Relaxed structures: GaP

One point defect at a time was put into GaP: Ga interstitial; O interstitial. The perfect cell has 28 atoms. Its lattice was held, and the atoms relaxed.

A neutral Ga interstitial in GaP (R-3m), 28-atom cell, relaxed in LDA (Quantum ESPRESSO):
{"group": "R3", "cell": {"a": 10.042, "c": 18.895}, "sites": [["Ga", "3a", 0, 0, 0.1842], ["Ga", "3a", 0, 0, 0.437], ["Ga", "3a", 0, 0, 0.5636], ["Ga", "9b", 0.0493, 0.8059, 0.1008], ["Ga", "9b", 0.0544, 0.7931, 0.2313], ["Ga", "9b", 0.1383, 0.428, 0.563], ["Ga", "9b", 0.1415, 0.4242, 0.4372], ["P", "3a", 0, 0, 0.0512], ["P", "3a", 0, 0, 0.9358], ["P", "9b", 0.0499, 0.814, 0.7276], ["P", "9b", 0.0607, 0.8237, 0.6122], ["P", "9b", 0.144, 0.431, 0.0575], ["P", "9b", 0.1464, 0.4306, 0.9409]]}

A neutral O interstitial in GaP (R-3m), 28-atom cell, relaxed in LDA (Quantum ESPRESSO):
29
Lattice="-1.8978 5.4786 -6.2985 -3.7957 -4.3829 -6.2985 -5.6935 1.0957 6.2985" pbc="T T T"
P -5.669 0.974 -11.592
Ga -5.701 3.224 -7.809
P -5.75 -1.135 -7.523
P -3.736 2.1 -7.373
P -7.622 2.091 -7.24
P -5.727 -1.123 -5.369
P -3.775 2.144 -5.18
P -7.615 2.079 -5.083
Ga -3.804 -2.254 -4.8
Ga -5.655 1 -4.368
Ga -1.882 1.032 -4.36
Ga -7.569 4.298 -4.354
Ga -3.792 4.363 -4.377
Ga -7.532 -2.213 -4.336
Ga -9.516 0.991 -4.335
O -4.466 -2.212 -3.155
Ga -5.656 1.011 -1.962
Ga -1.874 1.023 -1.957
Ga -7.564 4.303 -1.959
Ga -3.834 4.37 -1.982
Ga -7.518 -2.243 -1.936
Ga -9.503 1.016 -1.945
P -7.572 -0.052 -1.128
P -5.677 3.209 -1.111
P -3.764 -0.002 -1.016
P -7.526 -0.044 1.06
P -5.67 3.205 1.094
P -3.791 -0.018 1.154
P -5.654 1.016 5.126
